Relaxed structures: Na2InAlSe4

In Na2InAlSe4, a fraction x of the Se atoms was replaced by S. Every composition used one cell of 8 atoms with 4 of these sites, and the atoms and the lattice relaxed.

Na2InAlSe4 (I-4), relaxed in r2SCAN (our DFT code):
{"group": "I-4", "cell": {"a": 6.68, "c": 10.117}, "sites": [["Al", "2c", 0, 0.5, 0.25], ["In", "2b", 0, 0, 0.5], ["Na", "2a", 0, 0, 0], ["Na", "2d", 0, 0.5, 0.75], ["Se", "8g", 0.2018, 0.2643, 0.3677]]}

Na2InAlSe4 (I-4), relaxed in PBEsol+D3(BJ) (GPAW) (doubtful: it relaxed to a cell whose proportions differ from the given one's by over 8%):
{"group": "I-4", "cell": {"a": 6.776, "c": 8.96}, "sites": [["Al", "2c", 0, 0.5, 0.25], ["In", "2b", 0, 0, 0.5], ["Na", "2a", 0, 0, 0], ["Na", "2d", 0, 0.5, 0.75], ["Se", "8g", 0.207, 0.2628, 0.3667]]}

Na2InAlSe4 (I-4), relaxed in r2SCAN+SOC (our DFT code):
{"group": "I-4", "cell": {"a": 6.68, "c": 10.117}, "sites": [["Al", "2c", 0, 0.5, 0.25], ["In", "2b", 0, 0, 0.5], ["Na", "2a", 0, 0, 0], ["Na", "2d", 0, 0.5, 0.75], ["Se", "8g", 0.2018, 0.2643, 0.3677]]}

Na2InAlSe4 (I-4), relaxed in LDA (CP2K):
{"group": "I-4", "cell": {"a": 6.607, "c": 9.85}, "sites": [["Al", "2c", 0, 0.5, 0.25], ["In", "2b", 0, 0, 0.5], ["Na", "2a", 0, 0, 0], ["Na", "2d", 0, 0.5, 0.75], ["Se", "8g", 0.2065, 0.264, 0.3671]]}

Na2InAlSe3S (P1), relaxed in PBEsol (our DFT code):
8
Lattice="-3.3754 3.3446 4.9053 3.2607 -3.3616 4.8437 3.3346 3.3211 -4.9163" pbc="T T T"
Se 1.944 1.523 -1.331
Na -0.049 0.075 0.135
Se 1.517 4.639 1.257
Na 3.334 0.041 2.337
Al -0.087 3.28 2.398
Se 1.307 1.719 3.55
In -0.028 -0.036 4.887
S 1.665 -1.338 6.139

Na2InAlSe3S (P1), relaxed in r2SCAN+SOC (our DFT code):
8
Lattice="-3.3588 3.3316 5.0135 3.2525 -3.3483 4.9558 3.3195 3.3093 -5.0246" pbc="T T T"
Se 1.943 1.513 -1.353
Na -0.048 0.072 0.128
Se 1.507 4.619 1.281
Na 3.322 0.039 2.4
Al -0.085 3.268 2.452
Se 1.299 1.719 3.636
In -0.024 -0.035 4.998
S 1.671 -1.325 6.277

Na2InAlSe2S2 (C2), relaxed in PBEsol (our DFT code):
{"group": "C2", "cell": {"a": 9.129, "b": 9.618, "c": 6.478, "beta": 133.54}, "sites": [["Al", "2b", 0, 0.7425, 0.5], ["In", "2a", 0, 0.5028, 0], ["Na", "2a", 0, 0.0298, 0], ["Na", "2b", 0, 0.2377, 0.5], ["S", "4c", 0.1932, 0.6293, 0.4555], ["Se", "4c", 0.2326, 0.8643, 0.9428]]}

Na2InAlSe2S2 (C2), relaxed in r2SCAN+SOC (our DFT code):
{"group": "C2", "cell": {"a": 9.124, "b": 9.829, "c": 6.457, "beta": 133.7}, "sites": [["Al", "2b", 0, 0.7428, 0.5], ["In", "2a", 0, 0.5029, 0], ["Na", "2a", 0, 0.0264, 0], ["Na", "2b", 0, 0.2374, 0.5], ["S", "4c", 0.1922, 0.6297, 0.456], ["Se", "4c", 0.2324, 0.8655, 0.9415]]}

Na2InAlSe2S2 (C2), relaxed in LDA (CP2K):
{"group": "C2", "cell": {"a": 9.014, "b": 9.535, "c": 6.387, "beta": 133.48}, "sites": [["Al", "2b", 0, 0.7432, 0.5], ["In", "2a", 0, 0.503, 0], ["Na", "2a", 0, 0.0278, 0], ["Na", "2b", 0, 0.2379, 0.5], ["S", "4c", 0.1961, 0.6297, 0.4592], ["Se", "4c", 0.2321, 0.8643, 0.9462]]}

Na2InAlSeS3 (P1), relaxed in PBEsol (our DFT code):
8
Lattice="-3.247 3.3302 4.8086 3.2286 -3.2193 4.7266 3.2064 3.1789 -4.7381" pbc="T T T"
Na 3.127 3.124 -4.599
Se 1.893 1.494 -1.268
S 1.526 4.537 1.302
Na 3.149 0.074 2.312
Al 0.027 3.245 2.384
S 1.295 1.758 3.506
In 0.016 0.084 4.782
S 1.728 -1.212 6.002

Na2InAlSeS3 (P1), relaxed in r2SCAN+SOC (our DFT code):
8
Lattice="-3.2382 3.3199 4.8979 3.2203 -3.2123 4.8168 3.1987 3.1729 -4.8282" pbc="T T T"
Na 3.122 3.121 -4.695
Se 1.895 1.486 -1.287
S 1.514 4.519 1.32
Na 3.144 0.07 2.362
Al 0.027 3.236 2.428
S 1.285 1.759 3.575
In 0.016 0.083 4.872
S 1.729 -1.205 6.114

Na2InAlS4 (I-4), relaxed in PBEsol+D3(BJ) (GPAW) (doubtful: it relaxed to a cell whose proportions differ from the given one's by over 8%):
{"group": "I-4", "cell": {"a": 6.448, "c": 8.679}, "sites": [["Al", "2c", 0, 0.5, 0.25], ["In", "2b", 0, 0, 0.5], ["Na", "2a", 0, 0, 0], ["Na", "2d", 0, 0.5, 0.75], ["S", "8g", 0.2031, 0.2645, 0.3667]]}

Na2InAlS4 (I-4), relaxed in r2SCAN+SOC (our DFT code):
{"group": "I-4", "cell": {"a": 6.378, "c": 9.613}, "sites": [["Al", "2c", 0, 0.5, 0.25], ["In", "2b", 0, 0, 0.5], ["Na", "2a", 0, 0, 0], ["Na", "2d", 0, 0.5, 0.75], ["S", "8g", 0.1978, 0.2659, 0.3674]]}

Na2InAlS4 (I-4), relaxed in LDA (CP2K):
{"group": "I-4", "cell": {"a": 6.329, "c": 9.291}, "sites": [["Al", "2c", 0, 0.5, 0.25], ["In", "2b", 0, 0, 0.5], ["Na", "2a", 0, 0, 0], ["Na", "2d", 0, 0.5, 0.75], ["S", "8g", 0.2016, 0.2655, 0.3667]]}
